Relaxed structures: Sn4S5Se3

Biaxial strain was applied to Sn4S5Se3 in the (0001) plane. Positive strain is tensile. Indices refer to the conventional cell of the ordered crystal (R3m). On the cubic axes of the simpler crystal in which S and Se aren't told apart, (0001) is of the type {111}. The atoms and the rest of the lattice relaxed, so that the only stress is the imposed one.

Sn4S5Se3 (R3m), -1.6% biaxial strain in the (0001) plane, relaxed in LDA (VASP):
{"group": "R3m", "cell": {"a": 7.24, "c": 18.323}, "sites": [["S", "3a", 0, 0, 0.3792], ["S", "3a", 0, 0, 0.8722], ["S", "9b", 0.1681, 0.3362, 0.2082], ["Se", "9b", 0.1762, 0.3523, 0.707], ["Sn", "3a", 0, 0, 0.6237], ["Sn", "9b", 0.0031, 0.5016, 0.1264]]}

Sn4S5Se3 (R3m), -0.8% biaxial strain in the (0001) plane, relaxed in LDA (VASP):
{"group": "R3m", "cell": {"a": 7.299, "c": 18.257}, "sites": [["S", "3a", 0, 0, 0.1281], ["S", "3a", 0, 0, 0.6207], ["S", "9b", 0.0052, 0.5026, 0.1251], ["Se", "9b", 0.0171, 0.5086, 0.6262], ["Sn", "3a", 0, 0, 0.3762], ["Sn", "9b", 0.1683, 0.3367, 0.207]]}

Sn4S5Se3 (R3m), +0.8% biaxial strain in the (0001) plane, relaxed in LDA (VASP):
{"group": "R3m", "cell": {"a": 7.417, "c": 18.124}, "sites": [["S", "3a", 0, 0, 0.3795], ["S", "3a", 0, 0, 0.8713], ["S", "9b", 0.1715, 0.3431, 0.2082], ["Se", "9b", 0.1733, 0.3466, 0.7073], ["Sn", "3a", 0, 0, 0.624], ["Sn", "9b", 0.0037, 0.5019, 0.1263]]}

Sn4S5Se3 (R3m), +1.6% biaxial strain in the (0001) plane, relaxed in LDA (VASP):
{"group": "R3m", "cell": {"a": 7.475, "c": 18.057}, "sites": [["S", "3a", 0, 0, 0.3795], ["S", "3a", 0, 0, 0.871], ["S", "9b", 0.1726, 0.3453, 0.2082], ["Se", "9b", 0.1723, 0.3446, 0.7074], ["Sn", "3a", 0, 0, 0.624], ["Sn", "9b", 0.0039, 0.502, 0.1262]]}

Sn4S5Se3 (R3m), +1.6% biaxial strain in the (0001) plane, other dimensions held, relaxed in LDA (VASP):
{"group": "R3m", "cell": {"a": 7.475, "c": 18.188}, "sites": [["S", "3a", 0, 0, 0.3802], ["S", "3a", 0, 0, 0.8705], ["S", "9b", 0.1729, 0.3457, 0.208], ["Se", "9b", 0.172, 0.344, 0.7076], ["Sn", "3a", 0, 0, 0.6239], ["Sn", "9b", 0.0039, 0.5019, 0.1263]]}
